Relaxed structures: BiSbAs2

In BiSbAs2, one As atom in 16 (next to 2 Bi and 4 Sb) was replaced by Si, Ge or Sn. All runs used one cell of 32 atoms, in which the atoms and the lattice relaxed.

Si substituting for As (next to 2 Bi and 4 Sb) in BiSbAs2 (Pm), 1 in 16, relaxed in r2SCAN:
32
Lattice="-0.6418 8.1828 6.0729 -0.6418 -8.1828 6.0729 8.3749 0 5.8515" pbc="T T T"
Si 3.904 0 3.074
Bi 3.913 0 5.849
Bi -0.622 -4.089 6.064
Bi -0.612 0 6.058
Bi -0.622 4.089 6.064
As 5.791 -2.047 6.19
As 5.791 2.047 6.19
As 1.279 -6.132 6.285
As 1.28 -2.043 6.299
As 1.28 2.043 6.299
As 1.279 6.132 6.285
Sb 5.871 -2.046 8.884
Sb 5.871 2.046 8.884
Sb 1.46 -6.195 8.974
Sb 1.37 -2.041 8.994
Sb 1.37 2.041 8.994
Sb 1.46 6.195 8.974
As 7.621 -4.104 9.107
As 7.66 0 9.093
As 7.621 4.104 9.107
As 3.159 -4.086 9.198
As 3.138 0 9.227
As 3.159 4.086 9.198
Bi 3.246 -4.101 12.016
Bi 3.246 4.101 12.016
Bi -1.253 0 12.142
Bi 3.217 0 12.083
As 5.117 -2.04 12.289
As 5.117 2.04 12.289
Sb 5.162 -2.017 14.978
Sb 5.162 2.017 14.978
As 6.97 0 15.179

Si substituting for As (next to 2 Bi and 4 Sb) in BiSbAs2 (Pm), 1 in 16, relaxed in PBEsol:
32
Lattice="-0.434 8.1832 5.9388 -0.434 -8.1832 5.9388 8.1703 0 5.9871" pbc="T T T"
Si 3.838 0 3.123
Bi 3.844 0 5.891
Bi 3.841 -4.087 5.973
Bi 8.148 0 6.004
Bi 3.841 4.087 5.973
As 1.452 -6.137 6.186
As 1.452 -2.045 6.189
As 5.751 -2.042 6.21
As 1.452 2.045 6.189
As 5.751 2.042 6.21
As 1.452 6.137 6.186
Sb 1.589 -6.198 8.898
Sb 5.822 -2.052 8.924
Sb 1.522 -2.04 8.905
Sb 1.522 2.04 8.905
Sb 5.822 2.052 8.924
Sb 1.589 6.198 8.898
As 3.325 -4.096 9.098
As 7.61 -4.105 9.123
As 3.326 0 9.103
As 7.628 0 9.123
As 3.325 4.096 9.098
As 7.61 4.105 9.123
Bi 7.706 -4.094 11.935
Bi 3.397 0 11.948
Bi 7.712 0 11.939
Bi 7.706 4.094 11.935
As 5.311 -2.044 12.154
As 5.311 2.044 12.154
Sb 5.342 -2.012 14.866
Sb 5.342 2.012 14.866
As 7.179 0 15.066

Ge substituting for As (next to 2 Bi and 4 Sb) in BiSbAs2 (Pm), 1 in 16, relaxed in r2SCAN:
32
Lattice="-0.6512 8.1929 6.0863 -0.6512 -8.1929 6.0863 8.383 0 5.853" pbc="T T T"
Ge 3.905 0 3.085
Bi 3.907 0 5.902
Bi -0.631 -4.094 6.068
Bi -0.618 0 6.066
Bi -0.631 4.094 6.068
As 5.786 -2.048 6.206
As 5.786 2.048 6.206
As 1.263 -6.136 6.308
As 1.271 -2.047 6.315
As 1.271 2.047 6.315
As 1.263 6.136 6.308
Sb 5.877 -2.051 8.895
Sb 5.877 2.051 8.895
Sb 1.409 -6.166 8.995
Sb 1.359 -2.037 9.01
Sb 1.359 2.037 9.01
Sb 1.409 6.166 8.995
As 7.643 -4.099 9.112
As 7.66 0 9.101
As 7.643 4.099 9.112
As 3.135 -4.087 9.218
As 3.133 0 9.232
As 3.135 4.087 9.218
Bi 3.237 -4.103 12.038
Bi 3.237 4.103 12.038
Bi 3.219 0 12.077
Bi -1.273 0 12.164
As 5.117 -2.044 12.298
As 5.117 2.044 12.298
Sb 5.185 -2.03 14.988
Sb 5.185 2.03 14.988
As 6.981 0 15.197

Ge substituting for As (next to 2 Bi and 4 Sb) in BiSbAs2 (Pm), 1 in 16, relaxed in PBEsol:
32
Lattice="-0.4395 8.1944 5.9514 -0.4395 -8.1944 5.9514 8.1746 0 5.9925" pbc="T T T"
Ge 3.839 0 3.131
Bi 3.842 0 5.941
Bi 3.841 -4.093 5.981
Bi 8.152 0 6.007
Bi 3.841 4.093 5.981
As 1.443 -6.142 6.204
As 1.447 -2.049 6.206
As 5.75 -2.044 6.227
As 1.447 2.049 6.206
As 5.75 2.044 6.227
As 1.443 6.142 6.204
Sb 1.544 -6.165 8.912
Sb 5.823 -2.054 8.938
Sb 1.515 -2.039 8.919
Sb 1.515 2.039 8.919
Sb 5.823 2.054 8.938
Sb 1.544 6.165 8.912
As 3.312 -4.096 9.117
As 7.63 -4.094 9.136
As 3.322 0 9.109
As 7.625 0 9.137
As 3.312 4.096 9.117
As 7.63 4.094 9.136
Bi 7.705 -4.097 11.948
Bi 3.396 0 11.944
Bi 7.705 4.097 11.948
Bi 7.714 0 11.952
As 5.311 -2.048 12.172
As 5.311 2.048 12.172
Sb 5.365 -2.032 14.882
Sb 5.365 2.032 14.882
As 7.185 0 15.09

Sn substituting for As (next to 2 Bi and 4 Sb) in BiSbAs2 (Pm), 1 in 16, relaxed in r2SCAN:
32
Lattice="-0.6585 8.2282 6.1227 -0.6585 -8.2282 6.1227 8.4038 0 5.8824" pbc="T T T"
Sn 3.942 0 3.112
Bi -0.637 -4.101 6.079
Bi -0.616 0 6.088
Bi 3.932 0 6.072
Bi -0.637 4.101 6.079
As 1.244 -6.149 6.343
As 5.801 -2.065 6.269
As 5.801 2.065 6.269
As 1.244 6.149 6.343
As 1.266 -2.054 6.356
As 1.266 2.054 6.356
Sb 1.324 -6.084 9.029
Sb 5.909 -2.068 8.952
Sb 5.909 2.068 8.952
Sb 1.324 6.084 9.029
Sb 1.352 -2.026 9.055
As 7.677 0 9.15
Sb 1.352 2.026 9.055
As 7.69 -4.101 9.156
As 7.69 4.101 9.156
As 3.116 -4.076 9.273
As 3.134 0 9.267
As 3.116 4.076 9.273
Bi 3.235 -4.117 12.106
Bi 3.234 0 12.117
Bi 3.235 4.117 12.106
Bi -1.29 0 12.231
As 5.123 -2.056 12.363
As 5.123 2.056 12.363
Sb 5.22 -2.041 15.051
Sb 5.22 2.041 15.051
As 7.002 0 15.281

Sn substituting for As (next to 2 Bi and 4 Sb) in BiSbAs2 (Pm), 1 in 16, relaxed in PBEsol:
32
Lattice="-0.4367 8.2363 5.9855 -0.4367 -8.2363 5.9855 8.1861 0 6.0316" pbc="T T T"
Sn 3.85 0 3.174
Bi 3.849 -4.114 6.012
Bi 8.162 0 6.038
Bi 3.849 4.114 6.012
Bi 3.868 0 6.115
As 1.44 -6.161 6.236
As 1.455 -2.056 6.247
As 1.455 2.056 6.247
As 1.44 6.161 6.236
As 5.77 -2.062 6.289
As 5.77 2.062 6.289
Sb 1.463 -6.079 8.942
Sb 1.463 6.079 8.942
Sb 5.846 -2.063 8.997
Sb 1.516 -2.037 8.964
Sb 1.516 2.037 8.964
Sb 5.846 2.063 8.997
As 3.311 -4.092 9.171
As 7.667 -4.094 9.194
As 3.327 0 9.159
As 7.64 0 9.193
As 3.311 4.092 9.171
As 7.667 4.094 9.194
Bi 7.721 -4.107 12.005
Bi 3.414 0 11.984
Bi 7.736 0 12.013
Bi 7.721 4.107 12.005
As 5.324 -2.06 12.24
As 5.324 2.06 12.24
Sb 5.409 -2.048 14.947
Sb 5.409 2.048 14.947
As 7.211 0 15.18
